Relaxed structures: MoSi2

In MoSi2, one Si atom in 18 was replaced by Mg or Pb. All runs used one cell of 27 atoms, in which the atoms and the lattice relaxed.

Mg substituting for Si in MoSi2 (P6222), 1 in 18, relaxed in r2SCAN (VASP):
27
Lattice="-6.9542 4.0073 -0.0137 -6.9542 -4.0073 -0.0137 -2.3049 -4.0073 6.5408" pbc="T T T"
Mg -6.954 -2.694 -0.014
Si -4.656 -1.325 0.007
Mo -2.388 -0.038 0.007
Mo -6.954 0.069 -0.014
Si -9.277 1.31 -0.016
Si -6.954 2.666 -0.014
Si -8.109 -0.686 2.147
Si -12.79 -0.617 2.122
Si -8.104 -3.374 2.183
Mo -10.428 -1.991 2.17
Mo -5.776 -1.977 2.245
Si -3.523 -0.636 2.174
Si -10.386 0.637 2.164
Si -5.765 0.672 2.175
Mo -8.1 1.994 2.174
Si -5.827 -3.37 4.349
Si -10.449 -3.335 4.339
Mo -12.739 -1.991 4.33
Mo -8.113 -2.013 4.339
Mo -3.483 -1.977 4.282
Si -8.109 0.633 4.331
Si -8.104 -4.694 4.367
Si -10.377 -0.617 4.378
Si -5.736 -0.636 4.353
Si -11.557 -5.333 6.507
Mo -13.825 -4.045 6.507
Si -6.936 -2.698 6.53

Mg substituting for Si in MoSi2 (P6222), 1 in 18, relaxed in PBEsol (VASP):
27
Lattice="-6.9373 3.9982 -0.0147 -6.9373 -3.9982 -0.0147 -2.2984 -3.9982 6.5296" pbc="T T T"
Mg -6.937 -2.686 -0.015
Si -4.646 -1.326 0.006
Mo -2.382 -0.038 0.006
Mo -6.937 0.07 -0.015
Si -9.254 1.309 -0.018
Si -6.937 2.663 -0.015
Si -8.088 -0.683 2.143
Si -12.754 -0.618 2.12
Si -8.085 -3.365 2.176
Mo -10.403 -1.987 2.163
Mo -5.761 -1.974 2.24
Si -3.511 -0.637 2.169
Si -10.364 0.638 2.158
Si -5.753 0.671 2.17
Mo -8.081 1.99 2.17
Si -5.809 -3.36 4.342
Si -10.42 -3.327 4.33
Mo -12.707 -1.987 4.322
Mo -8.092 -2.008 4.331
Mo -3.475 -1.974 4.275
Si -5.725 -0.637 4.346
Si -8.088 0.633 4.325
Si -8.085 -4.682 4.357
Si -10.356 -0.618 4.366
Si -11.527 -5.324 6.495
Mo -13.791 -4.036 6.494
Si -6.919 -2.69 6.518

Pb substituting for Si in MoSi2 (P6222), 1 in 18, relaxed in r2SCAN (VASP):
27
Lattice="-6.9757 4.0199 -0.029 -6.9757 -4.0199 -0.029 -2.2978 -4.0199 6.6376" pbc="T T T"
Pb -6.976 -2.723 -0.029
Si -4.589 -1.275 0.006
Mo -11.549 -0.044 -0.045
Mo -6.976 0.085 -0.029
Si -9.308 1.333 -0.039
Si -4.643 1.333 -0.019
Si -6.976 2.59 -0.029
Si -8.15 -0.678 2.148
Mo -10.445 -2.004 2.177
Si -12.795 -0.659 2.163
Si -3.521 -0.641 2.211
Si -10.427 0.651 2.184
Si -5.783 0.677 2.191
Mo -8.126 2.02 2.189
Si -8.189 -3.413 2.3
Mo -5.77 -1.974 2.261
Mo -3.504 -1.974 4.348
Si -8.06 0.607 4.279
Si -8.099 -4.698 4.431
Si -5.822 -3.369 4.396
Si -10.466 -3.343 4.388
Mo -12.78 -2.004 4.374
Mo -8.123 -2 4.391
Si -10.43 -0.659 4.388
Si -5.753 -0.641 4.398
Si -11.66 -5.295 6.573
Mo -4.7 -4.064 6.625

Pb substituting for Si in MoSi2 (P6222), 1 in 18, relaxed in PBEsol (VASP):
27
Lattice="-6.9552 4.0089 -0.0281 -6.9552 -4.0089 -0.0281 -2.2918 -4.0089 6.6268" pbc="T T T"
Pb -6.955 -2.712 -0.028
Si -4.579 -1.277 0.006
Mo -11.517 -0.042 -0.043
Mo -6.955 0.083 -0.028
Si -9.28 1.331 -0.037
Si -4.63 1.331 -0.019
Si -6.955 2.587 -0.028
Si -8.124 -0.678 2.146
Mo -10.415 -1.999 2.174
Si -12.755 -0.658 2.161
Si -3.507 -0.641 2.207
Si -10.399 0.651 2.18
Si -5.769 0.676 2.188
Mo -8.103 2.014 2.185
Si -8.163 -3.4 2.293
Mo -5.754 -1.969 2.258
Mo -3.493 -1.969 4.341
Si -8.039 0.609 4.277
Si -8.078 -4.687 4.425
Si -5.803 -3.358 4.39
Si -10.433 -3.333 4.383
Mo -12.742 -1.999 4.369
Mo -8.099 -1.994 4.385
Si -10.402 -0.658 4.382
Si -5.74 -0.641 4.392
Si -11.623 -5.286 6.564
Mo -4.685 -4.051 6.614
